Relaxed structures: RhO2

In RhO2, every O atom was replaced by S or Se. Each began in the structure of RhO2, and the atoms and the lattice relaxed within its symmetry.

RhO2 (P42/mnm), relaxed in vdW-DF-cx (VASP):
{"group": "P4_2/mnm", "cell": {"a": 4.475, "c": 3.094}, "sites": [["O", "4f", 0.193, 0.807, 0.5], ["Rh", "2a", 0, 0, 0]]}

RhS2 (P42/mnm), unstable to distortion according to a learned potential, relaxed in PBEsol (our DFT code):
{"group": "P4_2/mnm", "cell": {"a": 5.293, "c": 3.673}, "sites": [["Rh", "2a", 0, 0, 0], ["S", "4f", 0.192, 0.808, 0.5]]}

RhS2 (P42/mnm), unstable to distortion according to a learned potential, relaxed in vdW-DF-cx (VASP):
{"group": "P4_2/mnm", "cell": {"a": 5.318, "c": 3.685}, "sites": [["Rh", "2a", 0, 0, 0], ["S", "4f", 0.1923, 0.8077, 0.5]]}

RhS2 (P42/mnm), unstable to distortion according to a learned potential, relaxed in PBE (SIESTA):
{"group": "P4_2/mnm", "cell": {"a": 5.422, "c": 3.716}, "sites": [["Rh", "2a", 0, 0, 0], ["S", "4f", 0.1931, 0.8069, 0.5]]}

RhSe2 (P42/mnm), unstable to distortion according to a learned potential, relaxed in PBEsol (our DFT code):
{"group": "P4_2/mnm", "cell": {"a": 5.584, "c": 3.876}, "sites": [["Rh", "2a", 0, 0, 0], ["Se", "4f", 0.1921, 0.8079, 0.5]]}

RhSe2 (P42/mnm), unstable to distortion according to a learned potential, relaxed in vdW-DF-cx (VASP):
{"group": "P4_2/mnm", "cell": {"a": 5.612, "c": 3.893}, "sites": [["Rh", "2a", 0, 0, 0], ["Se", "4f", 0.1924, 0.8076, 0.5]]}

RhSe2 (P42/mnm), unstable to distortion according to a learned potential, relaxed in r2SCAN (VASP):
{"group": "P4_2/mnm", "cell": {"a": 5.657, "c": 3.878}, "sites": [["Rh", "2a", 0, 0, 0], ["Se", "4f", 0.1928, 0.8072, 0.5]]}

RhSe2 (P42/mnm), unstable to distortion according to a learned potential, relaxed in PBE (SIESTA):
{"group": "P4_2/mnm", "cell": {"a": 5.767, "c": 3.932}, "sites": [["Rh", "2a", 0, 0, 0], ["Se", "4f", 0.1937, 0.8063, 0.5]]}
